Computed properties of Na4La2TcReN8 (C2)

This crystal was modelled from K2LaReN4 (I-4) by replacing K by Na, then replacing 50% of the Re by Tc in an ordered pattern.

PBEsol: plane-wave DFT (VASP), gave the structure
HSE06: hybrid DFT (Quantum ESPRESSO), at the PBEsol geometry
PET-OMat-S: machine-learned potential, relaxed for itself

Computing times, on virtual CPUs of a shared Intel Xeon server
Method | k-points | One run
PBEsol (VASP) | 5×5×4 | not given
r2SCAN (VASP) | 5×5×4 | not given
HSE06 (Quantum ESPRESSO) | 3×3×2 | 32 min on 16 CPUs
r2SCAN0 (VASP) | 3×3×2 | not given
PET-OMat-S | n/a | under 1 s on 1 CPU
One run is the wall time to compute the 16-atom cell from scratch, at fixed geometry with those k-points, plus any analysis of its bands, orbitals and charges, which differs between methods.

A machine-learned potential finds that this structure, once disturbed, distorts and gains at least 31 meV per atom. Spin-orbit coupling is left out of the properties listed below, though the crystal holds Re. Optical values are for the mean permittivity over polarisations, from direct transitions, broadened by 0.1 eV or more, and lack excitons, local fields and phonons. They have a k-mesh of their own (8×8×6), which can leave them a few per cent off. For HSE06 they come from the transitions of PBEsol, all moved by the difference between the direct gaps, which can jump by a few tenths of an eV where that gap changes its k-point or its bands. The onset of absorption is not the band gap. In tests on known crystals, it was typically 23% too low in PBEsol and 8% too low in r2SCAN, but 9% too high with the hybrid HSE06.

The crystal is monoclinic (C2). Its primitive cell in extended XYZ format, in Å:
16
Lattice="-2.6865 2.6864 4.7938 2.6865 -2.6864 4.7938 5.3739 5.3738 0" pbc="T T T"
N 1.618 -1.031 6.162
N 1.592 4.332 6.161
N 1.652 1.069 8.205
N 4.336 3.782 3.44
N 3.755 1.032 6.162
N 3.782 6.415 6.161
N 1.035 1.618 3.412
N 3.725 4.279 8.234
Na 2.689 8.053 4.794
Na 2.685 2.694 4.794
Na 0 2.687 7.186
Na 2.687 5.374 2.402
La 0.02 0.014 4.794
La 5.353 -0.014 4.794
Tc 2.687 0 7.185
Re 5.374 2.687 2.402

Property | Method and value
Band gap (eV) | PBEsol gives 1.55, HSE06 gives 2.47
Formation energy (eV/atom) | PBEsol gives −0.584, PET-OMat-S gives −0.621
Volume per atom (Å³) | PBEsol gives 17.30, PET-OMat-S gives 17.79
Onset of strong absorption (10 per μm), in eV | PBEsol gives 2.08, HSE06 gives 2.92

In PBEsol the gap is indirect; the valence edge is mainly N p. r2SCAN0 typically makes a semiconductor's gap 0.7 eV too wide. The hybrid r2SCAN0 in the program VASP disagrees on the band gap, giving 3.31 eV.

At 0 K, PET-OMat-S finds it unstable, with imaginary vibration at the zone centre (down to 44i cm⁻¹).